Relaxed structures: Mo2SSe3

In a sheet of Mo2SSe3, every Mo atom was replaced by Sn, W or Re. Each began in the structure of Mo2SSe3, and the atoms and the in-plane lattice relaxed within its symmetry.

A sheet of Sn2SSe3, held on the lattice of Mo2SSe3, relaxed in PBEsol (VASP):
6
Lattice="0 -5.6004 0 3.2357 0 0 0 0 16.3916" pbc="T T F"
Se 1.618 -4.351 4.982
Sn 0 -4.397 6.968
S 0 -1.548 7.384
Se 1.618 -4.346 9.163
Sn 1.618 -1.548 9.372
Se 0 -1.544 11.393

A sheet of Sn2SSe3, held on the lattice of Mo2SSe3, relaxed in PBE (GPAW):
6
Lattice="0 -5.6849 0 3.2845 0 0 0 0 16.3916" pbc="T T F"
Se 1.642 -4.396 4.967
Sn 0 -4.622 6.93
S 0 -1.518 7.423
Se 1.642 -4.352 9.104
Sn 1.642 -1.597 9.42
Se 0 -1.517 11.418

A sheet of Sn2SSe3, held on the lattice of Mo2SSe3, relaxed in r2SCAN (GPAW):
6
Lattice="0 -5.6861 0 3.2849 0 0 0 0 16.3916" pbc="T T F"
Se 1.642 -4.429 5.059
Sn 0 -4.469 6.963
S 0 -1.591 7.453
Se 1.642 -4.418 9.079
Sn 1.642 -1.496 9.389
Se 0 -1.603 11.32
